Relaxed structures: TaNb4N5

One point defect at a time was put into TaNb4N5: N vacancy (site 2 of 3); N vacancy (site 3 of 3). The perfect cell has 40 atoms. Its lattice was held, and the atoms relaxed.

TaNb4N5 (P-6m2), relaxed in PBE (Quantum ESPRESSO):
{"group": "P-6m2", "cell": {"a": 2.958, "c": 14.425}, "sites": [["N", "1a", 0, 0, 0], ["N", "2g", 0, 0, 0.1999], ["N", "2g", 0, 0, 0.4005], ["Nb", "2h", "1/3", "2/3", 0.0999], ["Nb", "2h", "1/3", "2/3", 0.2997], ["Ta", "1d", "1/3", "2/3", 0.5]]}

A neutral N vacancy (site 2 of 3) in TaNb4N5 (P-6m2), 40-atom cell, relaxed in PBE (Quantum ESPRESSO):
{"group": "P3m1", "cell": {"a": 5.915, "c": 14.425}, "sites": [["N", "1a", 0, 0, 0.0004], ["N", "1a", 0, 0, 0.2004], ["N", "1a", 0, 0, 0.4002], ["N", "1a", 0, 0, 0.599], ["N", "3d", 0.0002, 0.5001, 0.1999], ["N", "3d", 0.0002, 0.5001, 0.4006], ["N", "3d", 0.0004, 0.5002, 0.8001], ["N", "3d", 0.0004, 0.5002, 0.0003], ["N", "3d", 0.0005, 0.5003, 0.599], ["Nb", "1c", "2/3", "1/3", 0.1006], ["Nb", "1c", "2/3", "1/3", 0.2997], ["Nb", "1c", "2/3", "1/3", 0.7007], ["Nb", "1c", "2/3", "1/3", 0.8997], ["Nb", "3d", 0.1664, 0.3329, 0.1002], ["Nb", "3d", 0.1667, 0.3333, 0.2997], ["Nb", "3d", 0.1668, 0.3337, 0.9016], ["Nb", "3d", 0.1669, 0.3337, 0.6989], ["Ta", "1c", "2/3", "1/3", 0.4992], ["Ta", "3d", 0.1664, 0.3328, 0.4997]]}

A neutral N vacancy (site 3 of 3) in TaNb4N5 (P-6m2), 40-atom cell, relaxed in PBE (Quantum ESPRESSO):
{"group": "P-6m2", "cell": {"a": 5.915, "c": 14.425}, "sites": [["N", "2i", "2/3", "1/3", 0.2002], ["N", "2i", "2/3", "1/3", 0.4009], ["N", "3j", 0.1665, 0.333, 0], ["N", "6n", 0.1664, 0.3329, 0.2002], ["N", "6n", 0.1666, 0.3331, 0.4005], ["Nb", "2h", "1/3", "2/3", 0.0995], ["Nb", "2h", "1/3", "2/3", 0.3004], ["Nb", "6n", 0.3329, 0.1664, 0.1014], ["Nb", "6n", 0.3338, 0.1669, 0.3], ["Ta", "1d", "1/3", "2/3", 0.5], ["Ta", "3k", 0.3333, 0.1667, 0.5]]}
